Relaxed structures: Pb2TiSnO6

In Pb2TiSnO6, a fraction x of the Pb atoms was replaced by Sr. Every composition used one cell of 10 atoms with 2 of these sites, and the atoms and the lattice relaxed.

Pb2TiSnO6 (Fm-3m), unstable to distortion according to a learned potential, relaxed in revPBE (SIESTA):
{"group": "Fm-3m", "cell": {"a": 8.164}, "sites": [["O", "24e", 0, 0, 0.2573], ["Pb", "8c", 0.25, 0.25, 0.25], ["Sn", "4a", 0, 0, 0], ["Ti", "4b", 0, 0, 0.5]]}

SrPbTiSnO6 (F-43m), unstable to distortion according to a learned potential, relaxed in PBE+U (Quantum ESPRESSO):
{"group": "F-43m", "cell": {"a": 8.085}, "sites": [["O", "24f", 0, 0, 0.2554], ["Pb", "4d", 0.25, 0.25, 0.75], ["Sn", "4a", 0, 0, 0], ["Sr", "4c", 0.25, 0.25, 0.25], ["Ti", "4b", 0, 0, 0.5]]}

SrPbTiSnO6 (F-43m), unstable to distortion according to a learned potential, relaxed in r2SCAN (GPAW):
{"group": "F-43m", "cell": {"a": 7.99}, "sites": [["O", "24f", 0, 0, 0.255], ["Pb", "4d", 0.25, 0.25, 0.75], ["Sn", "4a", 0, 0, 0], ["Sr", "4c", 0.25, 0.25, 0.25], ["Ti", "4b", 0, 0, 0.5]]}

SrPbTiSnO6 (F-43m), unstable to distortion according to a learned potential, relaxed in revPBE (SIESTA):
{"group": "F-43m", "cell": {"a": 8.14}, "sites": [["O", "24f", 0, 0, 0.2572], ["Pb", "4d", 0.25, 0.25, 0.75], ["Sn", "4a", 0, 0, 0], ["Sr", "4c", 0.25, 0.25, 0.25], ["Ti", "4b", 0, 0, 0.5]]}

Sr2TiSnO6 (Fm-3m), unstable to distortion according to a learned potential, relaxed in PBE+U (Quantum ESPRESSO):
{"group": "Fm-3m", "cell": {"a": 8.063}, "sites": [["O", "24e", 0, 0, 0.2554], ["Sn", "4a", 0, 0, 0], ["Sr", "8c", 0.25, 0.25, 0.25], ["Ti", "4b", 0, 0, 0.5]]}

Sr2TiSnO6 (Fm-3m), unstable to distortion according to a learned potential, relaxed in revPBE (SIESTA):
{"group": "Fm-3m", "cell": {"a": 8.115}, "sites": [["O", "24e", 0, 0, 0.2572], ["Sn", "4a", 0, 0, 0], ["Sr", "8c", 0.25, 0.25, 0.25], ["Ti", "4b", 0, 0, 0.5]]}
